Relaxed structures: PtNi3Si4

Biaxial strain was applied to PtNi3Si4 in the (001) plane. Positive strain is tensile. Indices refer to the conventional cell of the ordered crystal (Pmc21). The atoms and the rest of the lattice relaxed, so that the only stress is the imposed one.

PtNi3Si4 (Pmc21), -3% biaxial strain in the (001) plane, relaxed in PBE (VASP):
{"group": "Pmc2_1", "cell": {"a": 3.307, "b": 11.185, "c": 5.457}, "sites": [["Ni", "2a", 0, 0.0312, 0.5136], ["Ni", "2a", 0, 0.4714, 0.0024], ["Ni", "2b", 0.5, 0.2149, 0.4949], ["Pt", "2b", 0.5, 0.2812, 0.9931], ["Si", "2a", 0, 0.1566, 0.1905], ["Si", "2a", 0, 0.3382, 0.6633], ["Si", "2b", 0.5, 0.0769, 0.8158], ["Si", "2b", 0.5, 0.4186, 0.3263]]}

PtNi3Si4 (Pmc21), -1.5% biaxial strain in the (001) plane, relaxed in PBE (VASP):
{"group": "Pmc2_1", "cell": {"a": 3.359, "b": 11.358, "c": 5.379}, "sites": [["Ni", "2a", 0, 0.0302, 0.513], ["Ni", "2a", 0, 0.4715, 0.0025], ["Ni", "2b", 0.5, 0.2158, 0.4954], ["Pt", "2b", 0.5, 0.2808, 0.9942], ["Si", "2a", 0, 0.1574, 0.1902], ["Si", "2a", 0, 0.3382, 0.6638], ["Si", "2b", 0.5, 0.0769, 0.8152], ["Si", "2b", 0.5, 0.4198, 0.3258]]}

PtNi3Si4 (Pmc21), +1.5% biaxial strain in the (001) plane, relaxed in PBE (VASP):
{"group": "Pmc2_1", "cell": {"a": 3.461, "b": 11.704, "c": 5.221}, "sites": [["Ni", "2a", 0, 0.0267, 0.5112], ["Ni", "2a", 0, 0.4724, 0.0029], ["Ni", "2b", 0.5, 0.2183, 0.4964], ["Pt", "2b", 0.5, 0.2794, 0.9959], ["Si", "2a", 0, 0.1599, 0.1927], ["Si", "2a", 0, 0.3383, 0.665], ["Si", "2b", 0.5, 0.0774, 0.8122], ["Si", "2b", 0.5, 0.422, 0.3238]]}

PtNi3Si4 (Pmc21), +3% biaxial strain in the (001) plane, relaxed in PBE (VASP):
{"group": "Pmc2_1", "cell": {"a": 3.512, "b": 11.877, "c": 5.143}, "sites": [["Ni", "2a", 0, 0.0247, 0.5109], ["Ni", "2a", 0, 0.4736, 0.0031], ["Ni", "2b", 0.5, 0.2199, 0.4964], ["Pt", "2b", 0.5, 0.2785, 0.9966], ["Si", "2a", 0, 0.1606, 0.1948], ["Si", "2a", 0, 0.3381, 0.6663], ["Si", "2b", 0.5, 0.0772, 0.8099], ["Si", "2b", 0.5, 0.4228, 0.322]]}

PtNi3Si4 (Pmc21), +3% biaxial strain in the (001) plane, other dimensions held, relaxed in PBE (VASP):
{"group": "Pmc2_1", "cell": {"a": 3.512, "b": 11.877, "c": 5.306}, "sites": [["Ni", "2a", 0, 0.0253, 0.508], ["Ni", "2a", 0, 0.4738, 0.0012], ["Ni", "2b", 0.5, 0.2197, 0.4981], ["Pt", "2b", 0.5, 0.2786, 0.9982], ["Si", "2a", 0, 0.1602, 0.1941], ["Si", "2a", 0, 0.3386, 0.6695], ["Si", "2b", 0.5, 0.0781, 0.8089], ["Si", "2b", 0.5, 0.4212, 0.322]]}
